TaNbMoNi (F-43m)

This crystal was derived from TaNbMoRu (F-43m; itself made from Nb2WRu by substitution) by replacing Ru by Ni.

The geometry is from PBE (VASP, 450 eV cutoff) under symmetry constraints. Values from the machine-learned potential PET-OMat-S follow a separate relaxation.

Computing times, on virtual CPUs of a shared server
Method | k-points | One run
PBE (VASP) | 10×10×10 | 59 s on 1 CPU
r2SCAN (VASP) | 10×10×10 | 2.7 min on 2 CPUs
PET-OMat-S | n/a | under 1 s on 1 CPU
One run is the wall time to compute the 4-atom cell from scratch, at fixed geometry with those k-points, plus any analysis of its bands, orbitals and charges, which differs between methods.

The properties listed below are for a state with no moment on Ni. The plasma energy is the unscreened one, from the bands' slopes on the Fermi surface, which was sampled on a fine grid of its own, and not on the k-mesh. It is not the plasmon's energy, which is shifted by transitions between bands. Among metals that have been measured, Drude fits to optical data mostly come within 10% of such values for simple and noble metals. They are up to about 40% lower for transition metals and their compounds, and lower still for strongly correlated ones. Spin-orbit coupling can matter with Ta: in tests on metals with 5d elements, it lowered the plasma energy by 5% typically and 17% at most. The product ρλ of resistivity and mean free path follows from the Fermi surface alone, which was sampled on a fine grid of its own, and not on the k-mesh. It assumes one mean free path λ for all electrons, and gives neither ρ nor λ by itself. The smaller it is, the less resistivity a thin film's or wire's surfaces add. As a guide to real films it is rough: among metals that have been measured, fits to resistivity against thickness match it for some, and are larger for most, at times tenfold. Spin-orbit coupling can matter with Ta: in tests on W and Pt, it raised ρλ by 10 to 25%.

The crystal is cubic (F-43m). Its primitive cell in extended XYZ format, in Å:
4
Lattice="0 3.1621 3.1621 3.1621 0 3.1621 3.1621 3.1621 0" pbc="T T T"
Nb 1.581 1.581 1.581
Mo 4.743 4.743 4.743
Ni 3.162 3.162 3.162
Ta 0 0 0

Property | Method and value
Formation energy (eV/atom) | PBE gives 0.114, PET-OMat-S gives 0.123
Volume per atom (Å³) | PBE gives 15.81, PET-OMat-S gives 15.85
Drude plasma energy (mean over directions), in eV | PBE gives 4.40
Resistivity times mean free path, ρλ (mean over directions), in 10⁻¹⁶ Ω m² | PBE gives 9.18

It has no band gap in PBE, and the states at the Fermi level are mainly Mo d and Ni d.

At 0 K, PET-OMat-S finds no imaginary vibration in a supercell of 32 atoms. In PBE it is unstable against its elements.